Relaxed structures: Rb3KI4

Biaxial strain was applied to Rb3KI4 in the (001) plane. Positive strain is tensile. Indices refer to the conventional cell of the ordered crystal (Cmmm). On the cubic axes of the simpler crystal in which Rb and K aren't told apart, (001) is of the type {110}. The atoms and the rest of the lattice relaxed, so that the only stress is the imposed one.

Rb3KI4 (Cmmm), relaxed in SCAN+rVV10 (VASP):
{"group": "Cmmm", "cell": {"a": 10.233, "b": 14.478, "c": 5.12}, "sites": [["I", "4h", 0.2418, 0.5, 0.5], ["I", "4i", 0, 0.254, 0], ["K", "2b", 0, 0.5, 0], ["Rb", "2a", 0, 0, 0], ["Rb", "4f", 0.25, 0.25, 0.5]]}

Rb3KI4 (Cmmm), relaxed in r2SCAN+D3(BJ)-ATM (our DFT code):
{"group": "Cmmm", "cell": {"a": 10.279, "b": 14.528, "c": 5.134}, "sites": [["I", "4h", 0.2422, 0.5, 0.5], ["I", "4i", 0, 0.2541, 0], ["K", "2b", 0, 0.5, 0], ["Rb", "2a", 0, 0, 0], ["Rb", "4f", 0.25, 0.25, 0.5]]}

Rb3KI4 (Cmmm), -1% biaxial strain in the (001) plane, relaxed in r2SCAN (our DFT code):
{"group": "Cmmm", "cell": {"a": 10.262, "b": 14.508, "c": 5.221}, "sites": [["I", "4h", 0.2424, 0.5, 0.5], ["I", "4i", 0, 0.2541, 0], ["K", "2b", 0, 0.5, 0], ["Rb", "2a", 0, 0, 0], ["Rb", "4f", 0.25, 0.25, 0.5]]}

Rb3KI4 (Cmmm), -1% biaxial strain in the (001) plane, relaxed in PBEsol (our DFT code):
{"group": "Cmmm", "cell": {"a": 10.118, "b": 14.305, "c": 5.152}, "sites": [["I", "4h", 0.2426, 0.5, 0.5], ["I", "4i", 0, 0.254, 0], ["K", "2b", 0, 0.5, 0], ["Rb", "2a", 0, 0, 0], ["Rb", "4f", 0.25, 0.25, 0.5]]}

Rb3KI4 (Cmmm), -1% biaxial strain in the (001) plane, relaxed in SCAN+rVV10 (VASP):
{"group": "Cmmm", "cell": {"a": 10.131, "b": 14.333, "c": 5.162}, "sites": [["I", "4h", 0.2415, 0.5, 0.5], ["I", "4i", 0, 0.2539, 0], ["K", "2b", 0, 0.5, 0], ["Rb", "2a", 0, 0, 0], ["Rb", "4f", 0.25, 0.25, 0.5]]}

Rb3KI4 (Cmmm), -1% biaxial strain in the (001) plane, relaxed in r2SCAN+D3(BJ)-ATM (our DFT code):
{"group": "Cmmm", "cell": {"a": 10.176, "b": 14.381, "c": 5.177}, "sites": [["I", "4h", 0.2422, 0.5, 0.5], ["I", "4i", 0, 0.2542, 0], ["K", "2b", 0, 0.5, 0], ["Rb", "2a", 0, 0, 0], ["Rb", "4f", 0.25, 0.25, 0.5]]}

Rb3KI4 (Cmmm), -1% biaxial strain in the (001) plane, relaxed in WC (SIESTA):
{"group": "Cmmm", "cell": {"a": 10.13, "b": 14.321, "c": 5.162}, "sites": [["I", "4h", 0.2423, 0.5, 0.5], ["I", "4i", 0, 0.2542, 0], ["K", "2b", 0, 0.5, 0], ["Rb", "2a", 0, 0, 0], ["Rb", "4f", 0.25, 0.25, 0.5]]}

Rb3KI4 (Cmmm), -2% biaxial strain in the (001) plane, relaxed in r2SCAN (our DFT code):
{"group": "Cmmm", "cell": {"a": 10.158, "b": 14.362, "c": 5.265}, "sites": [["I", "4h", 0.2424, 0.5, 0.5], ["I", "4i", 0, 0.2543, 0], ["K", "2b", 0, 0.5, 0], ["Rb", "2a", 0, 0, 0], ["Rb", "4f", 0.25, 0.25, 0.5]]}

Rb3KI4 (Cmmm), -2% biaxial strain in the (001) plane, relaxed in PBEsol (our DFT code):
{"group": "Cmmm", "cell": {"a": 10.016, "b": 14.16, "c": 5.196}, "sites": [["I", "4h", 0.2426, 0.5, 0.5], ["I", "4i", 0, 0.2542, 0], ["K", "2b", 0, 0.5, 0], ["Rb", "2a", 0, 0, 0], ["Rb", "4f", 0.25, 0.25, 0.5]]}

Rb3KI4 (Cmmm), -2% biaxial strain in the (001) plane, relaxed in SCAN+rVV10 (VASP):
{"group": "Cmmm", "cell": {"a": 10.029, "b": 14.188, "c": 5.206}, "sites": [["I", "4h", 0.2412, 0.5, 0.5], ["I", "4i", 0, 0.2538, 0], ["K", "2b", 0, 0.5, 0], ["Rb", "2a", 0, 0, 0], ["Rb", "4f", 0.25, 0.25, 0.5]]}

Rb3KI4 (Cmmm), -2% biaxial strain in the (001) plane, relaxed in r2SCAN+D3(BJ)-ATM (our DFT code):
{"group": "Cmmm", "cell": {"a": 10.074, "b": 14.236, "c": 5.222}, "sites": [["I", "4h", 0.2422, 0.5, 0.5], ["I", "4i", 0, 0.2544, 0], ["K", "2b", 0, 0.5, 0], ["Rb", "2a", 0, 0, 0], ["Rb", "4f", 0.25, 0.25, 0.5]]}

Rb3KI4 (Cmmm), -2% biaxial strain in the (001) plane, relaxed in WC (SIESTA):
{"group": "Cmmm", "cell": {"a": 10.027, "b": 14.176, "c": 5.207}, "sites": [["I", "4h", 0.2422, 0.5, 0.5], ["I", "4i", 0, 0.2544, 0], ["K", "2b", 0, 0.5, 0], ["Rb", "2a", 0, 0, 0], ["Rb", "4f", 0.25, 0.25, 0.5]]}

Rb3KI4 (Cmmm), -3% biaxial strain in the (001) plane, relaxed in r2SCAN (our DFT code):
{"group": "Cmmm", "cell": {"a": 10.054, "b": 14.215, "c": 5.31}, "sites": [["I", "4h", 0.2424, 0.5, 0.5], ["I", "4i", 0, 0.2544, 0], ["K", "2b", 0, 0.5, 0], ["Rb", "2a", 0, 0, 0], ["Rb", "4f", 0.25, 0.25, 0.5]]}

Rb3KI4 (Cmmm), -3% biaxial strain in the (001) plane, relaxed in PBEsol (our DFT code):
{"group": "Cmmm", "cell": {"a": 9.914, "b": 14.016, "c": 5.242}, "sites": [["I", "4h", 0.2426, 0.5, 0.5], ["I", "4i", 0, 0.2543, 0], ["K", "2b", 0, 0.5, 0], ["Rb", "2a", 0, 0, 0], ["Rb", "4f", 0.25, 0.25, 0.5]]}

Rb3KI4 (Cmmm), -3% biaxial strain in the (001) plane, relaxed in SCAN+rVV10 (VASP):
{"group": "Cmmm", "cell": {"a": 9.926, "b": 14.043, "c": 5.251}, "sites": [["I", "4h", 0.2412, 0.5, 0.5], ["I", "4i", 0, 0.2541, 0], ["K", "2b", 0, 0.5, 0], ["Rb", "2a", 0, 0, 0], ["Rb", "4f", 0.25, 0.25, 0.5]]}

Rb3KI4 (Cmmm), -3% biaxial strain in the (001) plane, relaxed in r2SCAN+D3(BJ)-ATM (our DFT code):
{"group": "Cmmm", "cell": {"a": 9.971, "b": 14.091, "c": 5.267}, "sites": [["I", "4h", 0.2422, 0.5, 0.5], ["I", "4i", 0, 0.2545, 0], ["K", "2b", 0, 0.5, 0], ["Rb", "2a", 0, 0, 0], ["Rb", "4f", 0.25, 0.25, 0.5]]}

Rb3KI4 (Cmmm), -3% biaxial strain in the (001) plane, relaxed in WC (SIESTA):
{"group": "Cmmm", "cell": {"a": 9.925, "b": 14.031, "c": 5.253}, "sites": [["I", "4h", 0.2421, 0.5, 0.5], ["I", "4i", 0, 0.2545, 0], ["K", "2b", 0, 0.5, 0], ["Rb", "2a", 0, 0, 0], ["Rb", "4f", 0.25, 0.25, 0.5]]}

Rb3KI4 (Cmmm), -3% biaxial strain in the (001) plane, other dimensions held, relaxed in r2SCAN (our DFT code):
{"group": "Cmmm", "cell": {"a": 10.054, "b": 14.215, "c": 5.179}, "sites": [["I", "4h", 0.242, 0.5, 0.5], ["I", "4i", 0, 0.2544, 0], ["K", "2b", 0, 0.5, 0], ["Rb", "2a", 0, 0, 0], ["Rb", "4f", 0.25, 0.25, 0.5]]}

Rb3KI4 (Cmmm), -3% biaxial strain in the (001) plane, other dimensions held, relaxed in PBEsol (our DFT code):
{"group": "Cmmm", "cell": {"a": 9.914, "b": 14.016, "c": 5.108}, "sites": [["I", "4h", 0.2422, 0.5, 0.5], ["I", "4i", 0, 0.2542, 0], ["K", "2b", 0, 0.5, 0], ["Rb", "2a", 0, 0, 0], ["Rb", "4f", 0.25, 0.25, 0.5]]}

Rb3KI4 (Cmmm), -3% biaxial strain in the (001) plane, other dimensions held, relaxed in SCAN+rVV10 (VASP):
{"group": "Cmmm", "cell": {"a": 9.926, "b": 14.043, "c": 5.12}, "sites": [["I", "4h", 0.2412, 0.5, 0.5], ["I", "4i", 0, 0.2541, 0], ["K", "2b", 0, 0.5, 0], ["Rb", "2a", 0, 0, 0], ["Rb", "4f", 0.25, 0.25, 0.5]]}

Rb3KI4 (Cmmm), -3% biaxial strain in the (001) plane, other dimensions held, relaxed in r2SCAN+D3(BJ)-ATM (our DFT code):
{"group": "Cmmm", "cell": {"a": 9.971, "b": 14.091, "c": 5.134}, "sites": [["I", "4h", 0.2418, 0.5, 0.5], ["I", "4i", 0, 0.2544, 0], ["K", "2b", 0, 0.5, 0], ["Rb", "2a", 0, 0, 0], ["Rb", "4f", 0.25, 0.25, 0.5]]}

Rb3KI4 (Cmmm), -3% biaxial strain in the (001) plane, other dimensions held, relaxed in WC (SIESTA):
{"group": "Cmmm", "cell": {"a": 9.925, "b": 14.031, "c": 5.116}, "sites": [["I", "4h", 0.2416, 0.5, 0.5], ["I", "4i", 0, 0.2545, 0], ["K", "2b", 0, 0.5, 0], ["Rb", "2a", 0, 0, 0], ["Rb", "4f", 0.25, 0.25, 0.5]]}
